Relaxed structures: MgCdHg3S5

In MgCdHg3S5, every Mg atom was replaced by Be or Sn. Each began in the structure of MgCdHg3S5, and the atoms and the lattice relaxed within its symmetry.

MgCdHg3S5 (R3m), relaxed in LDA (VASP):
{"group": "R3m", "cell": {"a": 4.095, "c": 49.73}, "sites": [["Cd", "3a", 0, 0, 0.7991], ["Hg", "3a", 0, 0, 0.2002], ["Hg", "3a", 0, 0, 0.3987], ["Hg", "3a", 0, 0, 0.602], ["Mg", "3a", 0, 0, 0.9994], ["S", "3a", 0, 0, 0.0481], ["S", "3a", 0, 0, 0.2509], ["S", "3a", 0, 0, 0.4494], ["S", "3a", 0, 0, 0.6529], ["S", "3a", 0, 0, 0.8495]]}

MgCdHg3S5 (R3m), relaxed in BLYP (SIESTA):
{"group": "R3m", "cell": {"a": 4.3, "c": 52.49}, "sites": [["Cd", "3a", 0, 0, 0.201], ["Hg", "3a", 0, 0, 0.3976], ["Hg", "3a", 0, 0, 0.6015], ["Hg", "3a", 0, 0, 0.7998], ["Mg", "3a", 0, 0, 0.0004], ["S", "3a", 0, 0, 0.1508], ["S", "3a", 0, 0, 0.3467], ["S", "3a", 0, 0, 0.5507], ["S", "3a", 0, 0, 0.749], ["S", "3a", 0, 0, 0.9525]]}

BeCdHg3S5 (R3m), unstable to distortion according to a learned potential, relaxed in PBEsol (our DFT code):
{"group": "R3m", "cell": {"a": 3.986, "c": 49.855}, "sites": [["Be", "3a", 0, 0, 0.001], ["Cd", "3a", 0, 0, 0.7985], ["Hg", "3a", 0, 0, 0.2026], ["Hg", "3a", 0, 0, 0.3957], ["Hg", "3a", 0, 0, 0.6068], ["S", "3a", 0, 0, 0.042], ["S", "3a", 0, 0, 0.2524], ["S", "3a", 0, 0, 0.4456], ["S", "3a", 0, 0, 0.657], ["S", "3a", 0, 0, 0.8483]]}

BeCdHg3S5 (R3m), unstable to distortion according to a learned potential, relaxed in r2SCAN (our DFT code):
{"group": "R3m", "cell": {"a": 4.013, "c": 50.437}, "sites": [["Be", "3a", 0, 0, 0.0014], ["Cd", "3a", 0, 0, 0.7985], ["Hg", "3a", 0, 0, 0.2027], ["Hg", "3a", 0, 0, 0.3959], ["Hg", "3a", 0, 0, 0.6069], ["S", "3a", 0, 0, 0.0419], ["S", "3a", 0, 0, 0.2522], ["S", "3a", 0, 0, 0.4455], ["S", "3a", 0, 0, 0.6569], ["S", "3a", 0, 0, 0.8481]]}

BeCdHg3S5 (R3m), unstable to distortion according to a learned potential, relaxed in LDA (VASP):
{"group": "R3m", "cell": {"a": 3.956, "c": 49.542}, "sites": [["Be", "3a", 0, 0, 0.0009], ["Cd", "3a", 0, 0, 0.7985], ["Hg", "3a", 0, 0, 0.2026], ["Hg", "3a", 0, 0, 0.3957], ["Hg", "3a", 0, 0, 0.6069], ["S", "3a", 0, 0, 0.0419], ["S", "3a", 0, 0, 0.2524], ["S", "3a", 0, 0, 0.4456], ["S", "3a", 0, 0, 0.6572], ["S", "3a", 0, 0, 0.8482]]}

SnCdHg3S5 (R3m), unstable to distortion according to a learned potential, relaxed in PBEsol (our DFT code):
{"group": "R3m", "cell": {"a": 4.16, "c": 53.145}, "sites": [["Cd", "3a", 0, 0, 0.1986], ["Hg", "3a", 0, 0, 0.4054], ["Hg", "3a", 0, 0, 0.5946], ["Hg", "3a", 0, 0, 0.8022], ["S", "3a", 0, 0, 0.1505], ["S", "3a", 0, 0, 0.3566], ["S", "3a", 0, 0, 0.5462], ["S", "3a", 0, 0, 0.7536], ["S", "3a", 0, 0, 0.9435], ["Sn", "3a", 0, 0, 0.9989]]}

SnCdHg3S5 (R3m), unstable to distortion according to a learned potential, relaxed in r2SCAN (our DFT code):
{"group": "R3m", "cell": {"a": 4.193, "c": 53.783}, "sites": [["Cd", "3a", 0, 0, 0.1986], ["Hg", "3a", 0, 0, 0.4058], ["Hg", "3a", 0, 0, 0.5944], ["Hg", "3a", 0, 0, 0.8024], ["S", "3a", 0, 0, 0.1503], ["S", "3a", 0, 0, 0.3567], ["S", "3a", 0, 0, 0.5458], ["S", "3a", 0, 0, 0.7536], ["S", "3a", 0, 0, 0.9431], ["Sn", "3a", 0, 0, 0.9993]]}

SnCdHg3S5 (R3m), unstable to distortion according to a learned potential, relaxed in LDA (VASP):
{"group": "R3m", "cell": {"a": 4.127, "c": 52.754}, "sites": [["Cd", "3a", 0, 0, 0.1986], ["Hg", "3a", 0, 0, 0.4052], ["Hg", "3a", 0, 0, 0.5946], ["Hg", "3a", 0, 0, 0.8021], ["S", "3a", 0, 0, 0.1506], ["S", "3a", 0, 0, 0.3566], ["S", "3a", 0, 0, 0.5462], ["S", "3a", 0, 0, 0.7537], ["S", "3a", 0, 0, 0.9436], ["Sn", "3a", 0, 0, 0.9987]]}

SnCdHg3S5 (R3m), unstable to distortion according to a learned potential, relaxed in BLYP (SIESTA):
{"group": "R3m", "cell": {"a": 4.367, "c": 55.482}, "sites": [["Cd", "3a", 0, 0, 0.1987], ["Hg", "3a", 0, 0, 0.4049], ["Hg", "3a", 0, 0, 0.5949], ["Hg", "3a", 0, 0, 0.8022], ["S", "3a", 0, 0, 0.1506], ["S", "3a", 0, 0, 0.3556], ["S", "3a", 0, 0, 0.5462], ["S", "3a", 0, 0, 0.7533], ["S", "3a", 0, 0, 0.9443], ["Sn", "3a", 0, 0, 0.9992]]}
